Relaxed structures: CaS

One point defect at a time was put into strained CaS: S vacancy; Ca vacancy; H interstitial. The perfect cell has 32 atoms. Its lattice was held, and the atoms relaxed.

CaS (I4/mmm), under -1.5% of biaxial strain in the (001) plane, relaxed in PBE (VASP):
{"group": "I4/mmm", "cell": {"a": 3.975, "c": 5.754}, "sites": [["Ca", "2a", 0, 0, 0], ["S", "2b", 0, 0, 0.5]]}

A neutral S vacancy in CaS (I4/mmm), under -1.5% of biaxial strain in the (001) plane, 32-atom cell, relaxed in PBE (VASP):
{"group": "I4/mmm", "cell": {"a": 11.243, "c": 11.508}, "sites": [["Ca", "4d", 0, 0.5, 0.25], ["Ca", "4e", 0, 0, 0.2496], ["Ca", "8f", 0.25, 0.25, 0.25], ["Ca", "8i", 0, 0.2504, 0], ["Ca", "8j", 0, 0.2477, 0.5], ["S", "2a", 0, 0, 0], ["S", "4c", 0, 0.5, 0], ["S", "8h", 0.2495, 0.2495, 0.5], ["S", "16n", 0, 0.2496, 0.2503]]}

A neutral Ca vacancy in CaS (I4/mmm), under -1.5% of biaxial strain in the (001) plane, 32-atom cell, spin-polarized, relaxed in PBE (VASP):
{"group": "I4/mmm", "cell": {"a": 11.243, "c": 11.508}, "sites": [["Ca", "2b", 0, 0, 0.5], ["Ca", "4c", 0, 0.5, 0], ["Ca", "8h", 0.2475, 0.2475, 0], ["Ca", "16n", 0, 0.2475, 0.247], ["S", "4d", 0, 0.5, 0.25], ["S", "4e", 0, 0, 0.2587], ["S", "8f", 0.25, 0.25, 0.25], ["S", "8i", 0, 0.2546, 0], ["S", "8j", 0, 0.2504, 0.5]]}

A neutral H interstitial in CaS (I4/mmm), under -1.5% of biaxial strain in the (001) plane, 32-atom cell, spin-polarized, relaxed in PBE (VASP):
{"group": "I-42m", "cell": {"a": 11.243, "c": 11.508}, "sites": [["Ca", "8i", 0.123, 0.123, 0.877], ["Ca", "8i", 0.1255, 0.1255, 0.3767], ["Ca", "16j", 0.1233, 0.3744, 0.6256], ["H", "2a", 0, 0, 0], ["S", "8i", 0.1245, 0.1245, 0.6259], ["S", "8i", 0.1283, 0.1283, 0.1289], ["S", "16j", 0.1244, 0.3739, 0.8756]]}
